Relaxed structures: CaIn2PbBr6

A uniaxial stress strained CaIn2PbBr6 along [0001]. Positive strain is tensile. The atoms and the rest of the lattice relaxed, so that the only stress is the imposed one.

CaIn2PbBr6 (R3), relaxed in r2SCAN+SOC:
{"group": "R3", "cell": {"a": 8.027, "c": 19.848}, "sites": [["Br", "9b", 0.0103, 0.5984, 0.2598], ["Br", "9b", 0.0289, 0.4157, 0.7576], ["Ca", "3a", 0, 0, 0.9981], ["In", "3a", 0, 0, 0.211], ["In", "3a", 0, 0, 0.7098], ["Pb", "3a", 0, 0, 0.497]]}

CaIn2PbBr6 (R3), -3% uniaxial strain along [0001], relaxed in r2SCAN:
{"group": "R3", "cell": {"a": 8.101, "c": 19.259}, "sites": [["Br", "9b", 0.0791, 0.734, 0.0746], ["Br", "9b", 0.0822, 0.3661, 0.5755], ["Ca", "3a", 0, 0, 0.0037], ["In", "3a", 0, 0, 0.2871], ["In", "3a", 0, 0, 0.7856], ["Pb", "3a", 0, 0, 0.5051]]}

CaIn2PbBr6 (R3), -3% uniaxial strain along [0001], relaxed in PBEsol:
{"group": "R3", "cell": {"a": 7.959, "c": 19.198}, "sites": [["Br", "9b", 0.0729, 0.7266, 0.0736], ["Br", "9b", 0.0762, 0.3664, 0.5752], ["Ca", "3a", 0, 0, 0.0033], ["In", "3a", 0, 0, 0.2898], ["In", "3a", 0, 0, 0.7878], ["Pb", "3a", 0, 0, 0.5046]]}

CaIn2PbBr6 (R3), -3% uniaxial strain along [0001], relaxed in r2SCAN+SOC:
{"group": "R3", "cell": {"a": 8.097, "c": 19.257}, "sites": [["Br", "9b", 0.0789, 0.7338, 0.0746], ["Br", "9b", 0.0819, 0.3661, 0.5755], ["Ca", "3a", 0, 0, 0.0038], ["In", "3a", 0, 0, 0.287], ["In", "3a", 0, 0, 0.7856], ["Pb", "3a", 0, 0, 0.5052]]}

CaIn2PbBr6 (R3), -1.5% uniaxial strain along [0001], relaxed in r2SCAN:
{"group": "R3", "cell": {"a": 8.066, "c": 19.557}, "sites": [["Br", "9b", 0.079, 0.7347, 0.0741], ["Br", "9b", 0.0824, 0.3641, 0.5757], ["Ca", "3a", 0, 0, 0.0027], ["In", "3a", 0, 0, 0.2886], ["In", "3a", 0, 0, 0.7875], ["Pb", "3a", 0, 0, 0.5039]]}

CaIn2PbBr6 (R3), -1.5% uniaxial strain along [0001], relaxed in PBEsol:
{"group": "R3", "cell": {"a": 7.922, "c": 19.495}, "sites": [["Br", "9b", 0.0723, 0.727, 0.0731], ["Br", "9b", 0.076, 0.3645, 0.5754], ["Ca", "3a", 0, 0, 0.0022], ["In", "3a", 0, 0, 0.2913], ["In", "3a", 0, 0, 0.7896], ["Pb", "3a", 0, 0, 0.5034]]}

CaIn2PbBr6 (R3), -1.5% uniaxial strain along [0001], relaxed in r2SCAN+SOC:
{"group": "R3", "cell": {"a": 8.062, "c": 19.555}, "sites": [["Br", "9b", 0.0789, 0.7345, 0.0741], ["Br", "9b", 0.0821, 0.3641, 0.5756], ["Ca", "3a", 0, 0, 0.0028], ["In", "3a", 0, 0, 0.2886], ["In", "3a", 0, 0, 0.7874], ["Pb", "3a", 0, 0, 0.504]]}

CaIn2PbBr6 (R3), +1.5% uniaxial strain along [0001], relaxed in r2SCAN:
{"group": "R3", "cell": {"a": 7.993, "c": 20.153}, "sites": [["Br", "9b", 0.0783, 0.7356, 0.0731], ["Br", "9b", 0.0826, 0.3603, 0.5759], ["Ca", "3a", 0, 0, 0.001], ["In", "3a", 0, 0, 0.2915], ["In", "3a", 0, 0, 0.7907], ["Pb", "3a", 0, 0, 0.5018]]}

CaIn2PbBr6 (R3), +1.5% uniaxial strain along [0001], relaxed in PBEsol:
{"group": "R3", "cell": {"a": 7.846, "c": 20.089}, "sites": [["Br", "9b", 0.0101, 0.6058, 0.261], ["Br", "9b", 0.0275, 0.4089, 0.7578], ["Ca", "3a", 0, 0, 0.9996], ["In", "3a", 0, 0, 0.2072], ["In", "3a", 0, 0, 0.7059], ["Pb", "3a", 0, 0, 0.4989]]}

CaIn2PbBr6 (R3), +1.5% uniaxial strain along [0001], relaxed in r2SCAN+SOC:
{"group": "R3", "cell": {"a": 7.99, "c": 20.15}, "sites": [["Br", "9b", 0.0095, 0.5978, 0.2603], ["Br", "9b", 0.027, 0.4159, 0.7575], ["Ca", "3a", 0, 0, 0.999], ["In", "3a", 0, 0, 0.2093], ["In", "3a", 0, 0, 0.7082], ["Pb", "3a", 0, 0, 0.4981]]}

CaIn2PbBr6 (R3), +3% uniaxial strain along [0001], relaxed in r2SCAN:
{"group": "R3", "cell": {"a": 7.956, "c": 20.451}, "sites": [["Br", "9b", 0.0779, 0.736, 0.0726], ["Br", "9b", 0.0828, 0.3584, 0.576], ["Ca", "3a", 0, 0, 0.0001], ["In", "3a", 0, 0, 0.293], ["In", "3a", 0, 0, 0.7923], ["Pb", "3a", 0, 0, 0.5009]]}

CaIn2PbBr6 (R3), +3% uniaxial strain along [0001], relaxed in PBEsol:
{"group": "R3", "cell": {"a": 7.807, "c": 20.386}, "sites": [["Br", "9b", 0.0702, 0.7277, 0.072], ["Br", "9b", 0.0753, 0.359, 0.5755], ["Ca", "3a", 0, 0, 0.9995], ["In", "3a", 0, 0, 0.2955], ["In", "3a", 0, 0, 0.7944], ["Pb", "3a", 0, 0, 0.5002]]}

CaIn2PbBr6 (R3), +3% uniaxial strain along [0001], relaxed in r2SCAN+SOC:
{"group": "R3", "cell": {"a": 7.954, "c": 20.448}, "sites": [["Br", "9b", 0.0089, 0.5975, 0.2609], ["Br", "9b", 0.0251, 0.4162, 0.7575], ["Ca", "3a", 0, 0, 0.9998], ["In", "3a", 0, 0, 0.2076], ["In", "3a", 0, 0, 0.7066], ["Pb", "3a", 0, 0, 0.4989]]}

CaIn2PbBr6 (R3), +3% uniaxial strain along [0001], other dimensions held, relaxed in r2SCAN:
{"group": "R3", "cell": {"a": 8.028, "c": 20.451}, "sites": [["Br", "9b", 0.0825, 0.7392, 0.0722], ["Br", "9b", 0.0865, 0.3597, 0.5755], ["Ca", "3a", 0, 0, 0.0003], ["In", "3a", 0, 0, 0.2938], ["In", "3a", 0, 0, 0.7937], ["Pb", "3a", 0, 0, 0.501]]}

CaIn2PbBr6 (R3), +3% uniaxial strain along [0001], other dimensions held, relaxed in PBEsol:
{"group": "R3", "cell": {"a": 7.884, "c": 20.386}, "sites": [["Br", "9b", 0.0104, 0.6034, 0.2615], ["Br", "9b", 0.0267, 0.4115, 0.7581], ["Ca", "3a", 0, 0, 0.0003], ["In", "3a", 0, 0, 0.2049], ["In", "3a", 0, 0, 0.7043], ["Pb", "3a", 0, 0, 0.4997]]}

CaIn2PbBr6 (R3), +3% uniaxial strain along [0001], other dimensions held, relaxed in r2SCAN+SOC:
{"group": "R3", "cell": {"a": 8.025, "c": 20.448}, "sites": [["Br", "9b", 0.0101, 0.5943, 0.2611], ["Br", "9b", 0.0263, 0.4197, 0.7579], ["Ca", "3a", 0, 0, 0.9997], ["In", "3a", 0, 0, 0.2063], ["In", "3a", 0, 0, 0.7059], ["Pb", "3a", 0, 0, 0.4989]]}
